Relaxed structures: In2Ga4PAs5

One point defect at a time was put into In2Ga4PAs5: As-on-Ga antisite (site 3 of 4); Ga vacancy (site 4 of 4). The perfect cell has 36 atoms. Its lattice was held, and the atoms relaxed.

A neutral As-on-Ga antisite (site 3 of 4) in In2Ga4PAs5 (P3m1), 36-atom cell, spin-polarized, relaxed in r2SCAN:
{"group": "P31m", "cell": {"a": 7.054, "c": 20.203}, "sites": [["As", "1a", 0, 0, 0.5024], ["As", "1a", 0, 0, 0.6315], ["As", "1a", 0, 0, 0.9482], ["As", "2b", "1/3", "2/3", 0.6267], ["As", "2b", "1/3", "2/3", 0.9498], ["As", "3c", 0, 0.3323, 0.1305], ["As", "3c", 0, 0.3346, 0.7891], ["As", "3c", 0, 0.3543, 0.4619], ["Ga", "1a", 0, 0, 0.1715], ["Ga", "1a", 0, 0, 0.8273], ["Ga", "2b", "1/3", "2/3", 0.1693], ["Ga", "2b", "1/3", "2/3", 0.5051], ["Ga", "2b", "1/3", "2/3", 0.829], ["Ga", "3c", 0, 0.336, 0.6674], ["In", "3c", 0, 0.3319, 0.0001], ["In", "3c", 0, 0.3366, 0.3318], ["P", "1a", 0, 0, 0.289], ["P", "2b", "1/3", "2/3", 0.286]]}

A neutral As-on-Ga antisite (site 3 of 4) in In2Ga4PAs5 (P3m1), 36-atom cell, spin-polarized, relaxed in PBEsol:
{"group": "P31m", "cell": {"a": 7.039, "c": 20.165}, "sites": [["As", "1a", 0, 0, 0.0514], ["As", "1a", 0, 0, 0.3695], ["As", "1a", 0, 0, 0.4976], ["As", "2b", "1/3", "2/3", 0.0504], ["As", "2b", "1/3", "2/3", 0.3728], ["As", "3c", 0, 0.3326, 0.8693], ["As", "3c", 0, 0.334, 0.2113], ["As", "3c", 0, 0.3514, 0.5378], ["Ga", "1a", 0, 0, 0.1725], ["Ga", "1a", 0, 0, 0.8291], ["Ga", "2b", "1/3", "2/3", 0.1714], ["Ga", "2b", "1/3", "2/3", 0.494], ["Ga", "2b", "1/3", "2/3", 0.8307], ["Ga", "3c", 0, 0.336, 0.3332], ["In", "3c", 0, 0.3323, 0.9997], ["In", "3c", 0, 0.3357, 0.6684], ["P", "1a", 0, 0, 0.7113], ["P", "2b", "1/3", "2/3", 0.7134]]}

A neutral Ga vacancy (site 4 of 4) in In2Ga4PAs5 (P3m1), 36-atom cell, relaxed in r2SCAN:
{"group": "P31m", "cell": {"a": 7.054, "c": 20.203}, "sites": [["As", "1a", 0, 0, 0.6282], ["As", "1a", 0, 0, 0.8417], ["As", "2b", "1/3", "2/3", 0.6302], ["As", "2b", "1/3", "2/3", 0.9591], ["As", "3c", 0, 0.3282, 0.1322], ["As", "3c", 0, 0.3287, 0.7918], ["As", "3c", 0, 0.3347, 0.4671], ["Ga", "1a", 0, 0, 0.1767], ["Ga", "1a", 0, 0, 0.5051], ["Ga", "2b", "1/3", "2/3", 0.1699], ["Ga", "2b", "1/3", "2/3", 0.5071], ["Ga", "2b", "1/3", "2/3", 0.8385], ["Ga", "3c", 0, 0.3309, 0.6687], ["In", "3c", 0, 0.2682, 0], ["In", "3c", 0, 0.3364, 0.3351], ["P", "1a", 0, 0, 0.2936], ["P", "2b", "1/3", "2/3", 0.2886]]}

A neutral Ga vacancy (site 4 of 4) in In2Ga4PAs5 (P3m1), 36-atom cell, relaxed in PBEsol:
{"group": "P31m", "cell": {"a": 7.039, "c": 20.165}, "sites": [["As", "1a", 0, 0, 0.1557], ["As", "1a", 0, 0, 0.3721], ["As", "2b", "1/3", "2/3", 0.0404], ["As", "2b", "1/3", "2/3", 0.3694], ["As", "3c", 0, 0.3272, 0.8685], ["As", "3c", 0, 0.3281, 0.2075], ["As", "3c", 0, 0.3351, 0.5332], ["Ga", "1a", 0, 0, 0.4954], ["Ga", "1a", 0, 0, 0.8231], ["Ga", "2b", "1/3", "2/3", 0.1614], ["Ga", "2b", "1/3", "2/3", 0.4927], ["Ga", "2b", "1/3", "2/3", 0.8308], ["Ga", "3c", 0, 0.3304, 0.3309], ["In", "3c", 0, 0.2669, 0.0007], ["In", "3c", 0, 0.337, 0.6651], ["P", "1a", 0, 0, 0.7062], ["P", "2b", "1/3", "2/3", 0.712]]}
